Relaxed structures: In2CS

Films of In2CS with (11-20) faces were cut to different thicknesses. Each has the bulk's composition, and bare surfaces. Indices refer to the conventional cell of the ordered crystal (P3m1). The in-plane lattice was held at the bulk's, and all atoms relaxed.

In2CS (P3m1), relaxed in PBEsol (GPAW):
{"group": "P3m1", "cell": {"a": 3.783, "c": 6.607}, "sites": [["C", "1a", 0, 0, 0.8859], ["In", "1a", 0, 0, 0.5608], ["In", "1c", "2/3", "1/3", 0.9496], ["S", "1c", "2/3", "1/3", 0.3637]]}
